Relaxed structures: HfTaTi2Si4

In HfTaTi2Si4, every Ti atom was replaced by V, Zr or W. Each began in the structure of HfTaTi2Si4, and the atoms and the lattice relaxed within its symmetry.

HfTaV2Si4 (Pmmm), unstable to distortion according to a learned potential, relaxed in PBEsol (VASP):
{"group": "Pmmm", "cell": {"a": 3.458, "b": 4.452, "c": 7.531}, "sites": [["Hf", "1e", 0, 0.5, 0], ["Si", "2q", 0, 0, 0.245], ["Si", "2t", 0.5, 0.5, 0.2639], ["Ta", "1d", 0.5, 0, 0.5], ["V", "1b", 0.5, 0, 0], ["V", "1g", 0, 0.5, 0.5]]}

HfTaZr2Si4 (Pmmm), unstable to distortion according to a learned potential, relaxed in PBEsol (VASP):
{"group": "Pmmm", "cell": {"a": 3.797, "b": 4.71, "c": 7.557}, "sites": [["Hf", "1e", 0, 0.5, 0], ["Si", "2q", 0, 0, 0.256], ["Si", "2t", 0.5, 0.5, 0.2516], ["Ta", "1d", 0.5, 0, 0.5], ["Zr", "1b", 0.5, 0, 0], ["Zr", "1g", 0, 0.5, 0.5]]}

HfTaV2Si4 (Pmmm), held on the lattice of HfTaTi2Si4, relaxed in PBEsol (VASP):
{"group": "Pmmm", "cell": {"a": 3.621, "b": 4.436, "c": 7.578}, "sites": [["Hf", "1e", 0, 0.5, 0], ["Si", "2q", 0, 0, 0.2475], ["Si", "2t", 0.5, 0.5, 0.2631], ["Ta", "1d", 0.5, 0, 0.5], ["V", "1b", 0.5, 0, 0], ["V", "1g", 0, 0.5, 0.5]]}
